Relaxed structures: Rh5Pt2

Films of Rh5Pt2 with (100) faces were cut to different thicknesses. Each has the bulk's composition, and bare surfaces. Indices refer to the conventional cell of the ordered crystal (I4/mmm). On the cubic axes of the simpler crystal in which Rh and Pt aren't told apart, (100) is of the type {110}. The in-plane lattice was held at the bulk's, and all atoms relaxed.

Rh5Pt2 (I4/mmm), relaxed in PBEsol:
{"group": "I4/mmm", "cell": {"a": 2.696, "c": 26.857}, "sites": [["Pt", "4e", 0, 0, 0.2884], ["Rh", "2a", 0, 0, 0], ["Rh", "4e", 0, 0, 0.1388], ["Rh", "4e", 0, 0, 0.4299]]}

The (100) surface of Rh5Pt2 (I4/mmm), 4.0 Å film, relaxed in r2SCAN:
21
Lattice="27.026 0 0 0 2.7097 0 0 0 15.6955" pbc="T T F"
Pt 5.653 1.355 6.462
Pt 21.373 1.355 6.462
Rh 1.91 1.355 6.626
Rh 13.513 1.355 6.626
Rh 25.116 1.355 6.626
Rh 9.656 1.355 6.651
Rh 17.37 1.355 6.651
Rh 0 0 7.848
Rh 3.803 0 7.848
Pt 7.606 0 7.848
Rh 11.613 0 7.848
Rh 15.413 0 7.848
Pt 19.42 0 7.848
Rh 23.223 0 7.848
Rh 9.656 1.355 9.045
Rh 17.37 1.355 9.045
Rh 1.91 1.355 9.07
Rh 13.513 1.355 9.069
Rh 25.116 1.355 9.07
Pt 5.653 1.355 9.234
Pt 21.373 1.355 9.234

The (100) surface of Rh5Pt2 (I4/mmm), 4.0 Å film, relaxed in PBEsol:
21
Lattice="26.8566 0 0 0 2.6961 0 0 0 15.6955" pbc="T T F"
Pt 5.625 1.348 6.501
Pt 21.231 1.348 6.501
Rh 1.878 1.348 6.617
Rh 9.626 1.348 6.645
Rh 13.428 1.348 6.619
Rh 17.23 1.348 6.645
Rh 24.979 1.348 6.617
Rh 0 0 7.848
Rh 3.743 0 7.848
Pt 7.6 0 7.848
Rh 11.556 0 7.848
Rh 15.301 0 7.848
Pt 19.256 0 7.848
Rh 23.113 0 7.848
Rh 1.878 1.348 9.079
Rh 9.626 1.348 9.05
Rh 13.428 1.348 9.076
Rh 17.23 1.348 9.05
Rh 24.979 1.348 9.079
Pt 5.625 1.348 9.194
Pt 21.231 1.348 9.194

The (100) surface of Rh5Pt2 (I4/mmm), 5.4 Å film, relaxed in r2SCAN (doubtful: the cells may differ in a second way, such as a distortion that only some of them made, so their differences needn't come from the stated change):
28
Lattice="27.026 0 0 0 2.7097 0 0 0 17.0433" pbc="T T F"
Rh 2.247 1.355 6.199
Rh 24.779 1.355 6.199
Rh 0 0 6.583
Rh 13.513 1.355 6.746
Rh 10.8 1.355 6.753
Rh 16.226 1.355 6.753
Pt 8.546 0 7.117
Pt 18.48 0 7.117
Pt 6.153 1.355 7.426
Pt 20.873 1.355 7.426
Rh 3.826 0 7.767
Rh 23.2 0 7.767
Rh 12.132 0 8.512
Rh 14.894 0 8.512
Rh 1.381 1.355 8.532
Rh 25.645 1.355 8.532
Rh 9.687 1.355 9.276
Rh 17.339 1.355 9.276
Pt 7.36 0 9.618
Pt 19.666 0 9.618
Pt 4.967 1.355 9.926
Pt 22.059 1.355 9.926
Rh 0 0 10.297
Rh 2.713 0 10.29
Rh 24.313 0 10.29
Rh 13.513 1.355 10.46
Rh 11.266 0 10.845
Rh 15.76 0 10.845

The (100) surface of Rh5Pt2 (I4/mmm), 5.4 Å film, relaxed in PBEsol (doubtful: the cells may differ in a second way, such as a distortion that only some of them made, so their differences needn't come from the stated change):
28
Lattice="26.8566 0 0 0 2.6961 0 0 0 17.0433" pbc="T T F"
Rh 2.225 1.348 6.185
Rh 24.631 1.348 6.185
Rh 0 0 6.581
Rh 10.732 1.348 6.761
Rh 13.428 1.348 6.759
Rh 16.124 1.348 6.761
Pt 8.497 0 7.132
Pt 18.359 0 7.132
Pt 6.107 1.348 7.445
Pt 20.749 1.348 7.445
Rh 3.776 0 7.771
Rh 23.08 0 7.771
Rh 12.061 0 8.52
Rh 14.796 0 8.52
Rh 1.367 1.348 8.524
Rh 25.489 1.348 8.524
Rh 9.652 1.348 9.272
Rh 17.204 1.348 9.272
Pt 7.321 0 9.598
Pt 19.536 0 9.598
Pt 4.931 1.348 9.912
Pt 21.925 1.348 9.912
Rh 0 0 10.284
Rh 2.696 0 10.283
Rh 24.161 0 10.283
Rh 13.428 1.348 10.462
Rh 11.203 0 10.858
Rh 15.654 0 10.858

The (100) surface of Rh5Pt2 (I4/mmm), 6.7 Å film, relaxed in r2SCAN:
35
Lattice="27.026 0 0 0 2.7097 0 0 0 18.3911" pbc="T T F"
Rh 1.876 1.355 6.631
Pt 5.708 1.355 6.591
Rh 9.794 1.355 6.618
Rh 13.513 1.355 6.634
Rh 17.232 1.355 6.618
Pt 21.318 1.355 6.591
Rh 25.15 1.355 6.631
Pt 7.799 0 7.687
Pt 19.227 0 7.687
Rh 0 0 7.809
Rh 3.751 0 7.79
Rh 11.631 0 7.825
Rh 15.395 0 7.825
Rh 23.275 0 7.79
Rh 1.899 1.355 9.196
Pt 5.764 1.355 9.196
Rh 9.718 1.355 9.196
Rh 13.513 1.355 9.196
Rh 17.308 1.355 9.196
Pt 21.262 1.355 9.196
Rh 25.127 1.355 9.196
Rh 0 0 10.582
Rh 3.751 0 10.601
Rh 11.631 0 10.566
Rh 15.395 0 10.566
Rh 23.275 0 10.601
Pt 7.799 0 10.704
Pt 19.227 0 10.704
Rh 1.876 1.355 11.76
Pt 5.708 1.355 11.8
Rh 9.794 1.355 11.773
Rh 13.513 1.355 11.757
Rh 17.232 1.355 11.773
Pt 21.318 1.355 11.8
Rh 25.15 1.355 11.76

The (100) surface of Rh5Pt2 (I4/mmm), 6.7 Å film, relaxed in PBEsol:
35
Lattice="26.8566 0 0 0 2.6961 0 0 0 18.3911" pbc="T T F"
Rh 1.871 1.348 6.644
Pt 5.669 1.348 6.583
Rh 9.72 1.348 6.63
Rh 13.428 1.348 6.649
Rh 17.136 1.348 6.63
Pt 21.188 1.348 6.583
Rh 24.986 1.348 6.644
Pt 7.735 0 7.705
Pt 19.122 0 7.705
Rh 0 0 7.822
Rh 3.74 0 7.806
Rh 11.551 0 7.838
Rh 15.306 0 7.838
Rh 23.117 0 7.806
Rh 1.891 1.348 9.196
Pt 5.729 1.348 9.196
Rh 9.64 1.348 9.196
Rh 13.428 1.348 9.196
Rh 17.216 1.348 9.196
Pt 21.127 1.348 9.196
Rh 24.965 1.348 9.196
Rh 0 0 10.569
Rh 3.74 0 10.585
Rh 11.551 0 10.553
Rh 15.306 0 10.553
Rh 23.117 0 10.585
Pt 7.735 0 10.686
Pt 19.122 0 10.686
Rh 1.871 1.348 11.747
Rh 13.428 1.348 11.742
Rh 24.986 1.348 11.747
Pt 5.669 1.348 11.808
Rh 9.72 1.348 11.761
Rh 17.136 1.348 11.761
Pt 21.188 1.348 11.808
